Relaxed structures: GeSi4O10

One point defect at a time was put into GeSi4O10: O vacancy (site 3 of 3); Ge-on-Si antisite. The perfect cell has 30 atoms. Its lattice was held, and the atoms relaxed.

A neutral O vacancy (site 3 of 3) in GeSi4O10 (F222), 30-atom cell, relaxed in HSE06 (VASP):
{"group": "C2", "cell": {"a": 12.538, "b": 10.173, "c": 10.173, "beta": 90.0}, "sites": [["Ge", "4c", 0.2456, 0.7471, 0.7611], ["O", "2a", 0, 0.3036, 0], ["O", "2b", 0, 0.1807, 0.5], ["O", "2b", 0, 0.8104, 0.5], ["O", "4c", 0.0027, 0.9981, 0.3189], ["O", "4c", 0.0032, 0.5047, 0.1616], ["O", "4c", 0.0063, 0.2553, 0.7468], ["O", "4c", 0.0139, 0.7536, 0.2335], ["O", "4c", 0.1623, 0.6634, 0.8713], ["O", "4c", 0.1634, 0.8385, 0.6586], ["O", "4c", 0.1703, 0.3484, 0.1487], ["O", "4c", 0.1715, 0.1498, 0.3375], ["Si", "4c", 0.0313, 0.6531, 0.8815], ["Si", "4c", 0.0341, 0.8489, 0.6503], ["Si", "4c", 0.0407, 0.354, 0.1417], ["Si", "4c", 0.0416, 0.1455, 0.3535]]}

A neutral O vacancy (site 3 of 3) in GeSi4O10 (F222), 30-atom cell, relaxed in PBEsol (GPAW) (doubtful: it relaxed to a cell whose proportions differ from the given one's by over 8%):
{"group": "C2", "cell": {"a": 12.631, "b": 10.251, "c": 10.254, "beta": 90.0}, "sites": [["Ge", "4c", 0.2454, 0.7474, 0.7615], ["O", "2a", 0, 0.3006, 0], ["O", "2b", 0, 0.1811, 0.5], ["O", "2b", 0, 0.8094, 0.5], ["O", "4c", 0.0027, 0.5045, 0.1618], ["O", "4c", 0.0034, 0.9979, 0.3168], ["O", "4c", 0.0066, 0.2556, 0.7463], ["O", "4c", 0.0144, 0.753, 0.2336], ["O", "4c", 0.1632, 0.6629, 0.8744], ["O", "4c", 0.1643, 0.8406, 0.657], ["O", "4c", 0.1714, 0.3508, 0.1466], ["O", "4c", 0.173, 0.1484, 0.3392], ["Si", "4c", 0.0315, 0.6534, 0.8823], ["Si", "4c", 0.0342, 0.8488, 0.6505], ["Si", "4c", 0.0411, 0.3535, 0.1413], ["Si", "4c", 0.0424, 0.1454, 0.3534]]}

A neutral O vacancy (site 3 of 3) in GeSi4O10 (F222), 30-atom cell, relaxed in r2SCAN (VASP):
{"group": "C2", "cell": {"a": 12.56, "b": 10.184, "c": 10.184, "beta": 90.0}, "sites": [["Ge", "4c", 0.2453, 0.7471, 0.7612], ["O", "2a", 0, 0.3028, 0], ["O", "2b", 0, 0.1804, 0.5], ["O", "2b", 0, 0.8108, 0.5], ["O", "4c", 0.0034, 0.9982, 0.3183], ["O", "4c", 0.0038, 0.5046, 0.1611], ["O", "4c", 0.0057, 0.2555, 0.7466], ["O", "4c", 0.014, 0.7531, 0.234], ["O", "4c", 0.1621, 0.6625, 0.8716], ["O", "4c", 0.1633, 0.8397, 0.6587], ["O", "4c", 0.1707, 0.3485, 0.1474], ["O", "4c", 0.1719, 0.15, 0.3387], ["Si", "4c", 0.031, 0.6531, 0.8816], ["Si", "4c", 0.0339, 0.8492, 0.6504], ["Si", "4c", 0.0411, 0.3537, 0.1414], ["Si", "4c", 0.042, 0.1456, 0.3536]]}

A neutral Ge-on-Si antisite in GeSi4O10 (F222), 30-atom cell, relaxed in HSE06 (VASP):
30
Lattice="3.5969 3.5969 6.2692 -3.5969 -3.5969 6.2692 7.1937 -7.1937 0" pbc="T T T"
O 0.524 -1.238 0.906
Si 0.157 -1.475 2.471
Si 7.219 -5.692 2.688
O 5.858 -4.969 3.143
O 3.521 -3.758 3.077
O 1.303 -2.337 3.191
O 5.726 -2.332 3.167
O 0.027 -0.033 3.191
O 8.485 -4.936 3.325
Si 2.036 -3.671 3.71
Si 5.027 -3.696 3.66
O -2.037 -3.141 5.119
O 4.959 -3.728 5.285
O 2.161 -3.63 5.329
O 9.575 -3.569 5.296
Ge -3.353 -3.404 6.225
Ge 3.578 -3.681 6.334
O 3.712 -9.266 7.331
O 3.652 -2.274 7.346
O 3.544 -5.071 7.376
O 2.336 1.356 8.81
Si 3.467 -5.15 9
Si 3.517 -2.162 8.963
O 7.039 -7.071 9.136
O 2.143 -1.422 9.351
O 4.783 -1.365 9.544
O 4.747 -5.911 9.591
O 3.459 -3.648 9.591
Ge 1.486 0.137 9.671
Si 5.658 -7.173 9.974

A neutral Ge-on-Si antisite in GeSi4O10 (F222), 30-atom cell, relaxed in PBEsol (GPAW) (doubtful: it relaxed to a cell whose proportions differ from the given one's by over 8%):
30
Lattice="3.6244 3.6244 6.3153 -3.6244 -3.6244 6.3153 7.2507 -7.2507 0" pbc="T T T"
O 0.59 -1.234 0.87
Si 0.192 -1.498 2.446
Si 7.29 -5.749 2.72
O 3.569 -3.846 3.108
O 1.376 -2.336 3.177
O 5.734 -2.326 3.198
O 0.009 -0.059 3.208
O 5.953 -5.001 3.261
O 8.626 -5.043 3.33
Si 2.06 -3.711 3.72
Si 5.075 -3.717 3.733
O -2.034 -3.023 5.162
O 9.64 -3.612 5.328
O 2.12 -3.667 5.362
O 4.999 -3.7 5.377
Ge -3.376 -3.389 6.26
Ge 3.554 -3.691 6.39
O 3.687 -9.296 7.388
O 3.54 -5.131 7.412
O 3.553 -2.251 7.408
O 2.402 1.302 8.779
Si 3.483 -5.203 9.056
Si 3.508 -2.185 9.052
O 7.114 -7.104 9.168
O 4.767 -6.008 9.632
O 2.127 -1.481 9.562
O 4.818 -1.377 9.572
O 3.517 -3.694 9.679
Ge 1.517 0.153 9.759
Si 5.725 -7.257 10.026

A neutral Ge-on-Si antisite in GeSi4O10 (F222), 30-atom cell, relaxed in r2SCAN (VASP):
30
Lattice="3.6005 3.6005 6.2798 -3.6005 -3.6005 6.2798 7.2008 -7.2008 0" pbc="T T T"
O 0.565 -1.225 0.888
Si 0.177 -1.485 2.449
Si 7.245 -5.702 2.707
O 3.526 -3.809 3.094
O 5.9 -4.959 3.183
O 1.33 -2.337 3.175
O 5.694 -2.322 3.159
O 0.013 -0.048 3.183
O 8.534 -4.98 3.352
Si 2.035 -3.683 3.712
Si 5.032 -3.698 3.679
O -2.021 -3.076 5.116
O 4.961 -3.703 5.308
O 2.143 -3.63 5.335
O 9.595 -3.557 5.307
Ge -3.334 -3.378 6.231
Ge 3.563 -3.675 6.349
O 3.729 -9.253 7.356
O 3.54 -5.081 7.384
O 3.61 -2.262 7.369
O 2.369 1.318 8.766
Si 3.45 -5.165 9.011
Si 3.496 -2.17 8.993
O 7.043 -7.05 9.144
O 2.115 -1.448 9.415
O 4.712 -5.961 9.606
O 3.466 -3.664 9.61
O 4.765 -1.363 9.562
Ge 1.493 0.146 9.68
Si 5.668 -7.191 9.994
